Relaxed structures: Mg2C2O3S3

In Mg2C2O3S3, every S atom was replaced by Se or Te. Each began in the structure of Mg2C2O3S3, and the atoms and the lattice relaxed within its symmetry.

Mg2C2O3S3 (C2), relaxed in PBE (VASP):
{"group": "C2", "cell": {"a": 8.116, "b": 7.839, "c": 5.845, "beta": 93.93}, "sites": [["C", "2a", 0, 0.7755, 0], ["C", "2b", 0, 0.1797, 0.5], ["Mg", "4c", 0.2034, 0.3981, 0.2854], ["O", "2b", 0, 0.3452, 0.5], ["O", "4c", 0.1171, 0.8506, 0.9116], ["S", "2a", 0, 0.5408, 0], ["S", "4c", 0.1681, 0.0807, 0.3924]]}

Mg2C2O3Se3 (C2), held on the lattice of Mg2C2O3S3, relaxed in PBE (VASP):
{"group": "C2", "cell": {"a": 8.116, "b": 7.84, "c": 5.845, "beta": 93.93}, "sites": [["C", "2a", 0, 0.7922, 0], ["C", "2b", 0, 0.1744, 0.5], ["Mg", "4c", 0.2055, 0.3958, 0.2945], ["O", "2b", 0, 0.3382, 0.5], ["O", "4c", 0.1132, 0.865, 0.9033], ["Se", "2a", 0, 0.5373, 0], ["Se", "4c", 0.1764, 0.0682, 0.3591]]}
